Relaxed structures: GaAlN2

Hydrostatic pressure was applied to GaAlN2. The atoms and the lattice relaxed at each pressure.

GaAlN2 (Pmmn), relaxed in LDA (GPAW):
{"group": "Pmmn", "origin": 2, "cell": {"a": 2.911, "b": 4.125, "c": 5.834}, "sites": [["Al", "2b", 0.25, 0.75, 0.8783], ["Ga", "2b", 0.25, 0.75, 0.373], ["N", "2a", 0.25, 0.25, 0.3651], ["N", "2a", 0.25, 0.25, 0.8842]]}

GaAlN2 (Pmmn), at 2 GPa, relaxed in r2SCAN (VASP):
{"group": "Pmmn", "origin": 2, "cell": {"a": 2.915, "b": 4.118, "c": 5.84}, "sites": [["Al", "2b", 0.25, 0.75, 0.8781], ["Ga", "2b", 0.25, 0.75, 0.3725], ["N", "2a", 0.25, 0.25, 0.3658], ["N", "2a", 0.25, 0.25, 0.8837]]}

GaAlN2 (Pmmn), at 2 GPa, relaxed in PBEsol (VASP):
{"group": "Pmmn", "origin": 2, "cell": {"a": 2.919, "b": 4.12, "c": 5.845}, "sites": [["Al", "2b", 0.25, 0.75, 0.8777], ["Ga", "2b", 0.25, 0.75, 0.3725], ["N", "2a", 0.25, 0.25, 0.3662], ["N", "2a", 0.25, 0.25, 0.8833]]}

GaAlN2 (Pmmn), at 2 GPa, relaxed in LDA (GPAW):
{"group": "Pmmn", "origin": 2, "cell": {"a": 2.905, "b": 4.114, "c": 5.82}, "sites": [["Al", "2b", 0.25, 0.75, 0.8783], ["Ga", "2b", 0.25, 0.75, 0.373], ["N", "2a", 0.25, 0.25, 0.365], ["N", "2a", 0.25, 0.25, 0.8843]]}

GaAlN2 (Pmmn), at 4 GPa, relaxed in r2SCAN (VASP):
{"group": "Pmmn", "origin": 2, "cell": {"a": 2.908, "b": 4.108, "c": 5.825}, "sites": [["Al", "2b", 0.25, 0.75, 0.8781], ["Ga", "2b", 0.25, 0.75, 0.3725], ["N", "2a", 0.25, 0.25, 0.3658], ["N", "2a", 0.25, 0.25, 0.8837]]}

GaAlN2 (Pmmn), at 4 GPa, relaxed in PBEsol (VASP):
{"group": "Pmmn", "origin": 2, "cell": {"a": 2.911, "b": 4.11, "c": 5.83}, "sites": [["Al", "2b", 0.25, 0.75, 0.8777], ["Ga", "2b", 0.25, 0.75, 0.3725], ["N", "2a", 0.25, 0.25, 0.3662], ["N", "2a", 0.25, 0.25, 0.8833]]}

GaAlN2 (Pmmn), at 4 GPa, relaxed in LDA (GPAW):
{"group": "Pmmn", "origin": 2, "cell": {"a": 2.898, "b": 4.105, "c": 5.807}, "sites": [["Al", "2b", 0.25, 0.75, 0.8783], ["Ga", "2b", 0.25, 0.75, 0.373], ["N", "2a", 0.25, 0.25, 0.3649], ["N", "2a", 0.25, 0.25, 0.8843]]}

GaAlN2 (Pmmn), at 8 GPa, relaxed in r2SCAN (VASP):
{"group": "Pmmn", "origin": 2, "cell": {"a": 2.894, "b": 4.09, "c": 5.798}, "sites": [["Al", "2b", 0.25, 0.75, 0.8781], ["Ga", "2b", 0.25, 0.75, 0.3725], ["N", "2a", 0.25, 0.25, 0.3658], ["N", "2a", 0.25, 0.25, 0.8837]]}

GaAlN2 (Pmmn), at 8 GPa, relaxed in PBEsol (VASP):
{"group": "Pmmn", "origin": 2, "cell": {"a": 2.897, "b": 4.09, "c": 5.801}, "sites": [["Al", "2b", 0.25, 0.75, 0.8777], ["Ga", "2b", 0.25, 0.75, 0.3726], ["N", "2a", 0.25, 0.25, 0.3662], ["N", "2a", 0.25, 0.25, 0.8833]]}

GaAlN2 (Pmmn), at 8 GPa, relaxed in LDA (GPAW):
{"group": "Pmmn", "origin": 2, "cell": {"a": 2.885, "b": 4.087, "c": 5.782}, "sites": [["Al", "2b", 0.25, 0.75, 0.8784], ["Ga", "2b", 0.25, 0.75, 0.373], ["N", "2a", 0.25, 0.25, 0.3649], ["N", "2a", 0.25, 0.25, 0.8844]]}
